KLiMnF4 (P63)

The starting structure is that of KLiBeF4 (P63), with Be replaced by Mn.

VASP relaxed the atoms and the lattice in PBE+U, with PBE PAW potentials (Li_sv, F, K_sv, Mn_pv), a 520 eV cutoff, Gaussian smearing of 0.05 eV, U = 3.9 eV on Mn d and 5×5×3 k-points along the computed cell's own vectors. r2SCAN was run once at that geometry, with no U, from the same starting spins. The spins are collinear and spin–orbit coupling is left out, so no moment has an orbital part. An atom's moment is the part within a sphere round it, so the atoms' moments needn't add up to the cell's. In a test, such moments on V to Ni lay typically 0.2 to 0.4 μB from measured ordered moments. In a test, a search of spin orders like the one below ended with antiparallel spins for three in four known antiferromagnets, and with parallel ones for seven in eight ferromagnets.

Computing times, on virtual CPUs of a shared server
Method | k-points | Work | Runs | Total CPU time
PBE+U (VASP) | 5×5×3 | 1 cell of 14 atoms, relaxed | 6 | 3 h
r2SCAN (VASP) | 5×5×3 | 1 cell of 14 atoms, fixed geometry | 1 | 26 min
A total includes any relaxation, mostly from another method's geometry, and further runs for band edges, spin states, other properties or references, whose cells and meshes can differ.

A machine-learned potential finds that the relaxed structure, once disturbed, distorts and gains about 20 meV per atom or more. The PBE+U formation energy is against the pure elements, each relaxed by the same method but with no U on Mn. It includes the fitted corrections of Wang et al. (2021) that the Materials Project uses: −0.462 eV for each F and −1.668 eV for each Mn. In a test on known compounds, such values lay typically 0.05 eV per atom from measured enthalpies, and over 0.18 in one case of ten. It doesn't show whether the crystal is stable against other compounds.

The crystal is hexagonal, P63 (No. 173), with a = 5.591 Å, c = 9.393 Å. These and the sites are of the conventional cell, and the computed one has 14 atoms.

Element | Site | Position | Spin moment in PBE+U (μB) | Spin moment in r2SCAN (μB)
Li | 2b | 2/3, 1/3, 0.3051 | 0.00 | 0.00
F | 6c | 0.3355, 0.0195, 0.2562 | 0.03 | 0.04
F | 2b | 2/3, 1/3, 0.4986 | 0.04 | 0.06
K | 2a | 0, 0, 0.4822 | 0.00 | 0.00
Mn | 2b | 1/3, 2/3, 0.2114 | 4.62 | 4.54

Net spin moment of the 14-atom cell: PBE+U gives 10.00 μB, r2SCAN gives 10.00 μB
Formation energy: PBE+U gives −2.974 eV/atom
Volume: PBE+U gives 18.16 Å³ per atom

In PBE+U the state given has parallel spins, and a gap at the computed k-points. Its spins started with sizes of 5 μB on Mn. The crystal was first relaxed from a start with parallel spins, and two other patterns of signs were then tried at that geometry. The first state is the one given. The nearest other had antiparallel spins that cancel, and lay within 1 meV per atom of Mn of it, above or below. So small a difference leaves the true order open. The relaxation kept the symmetry of the atoms and their starting spins. Any distortions of under 0.02 Å were then averaged out.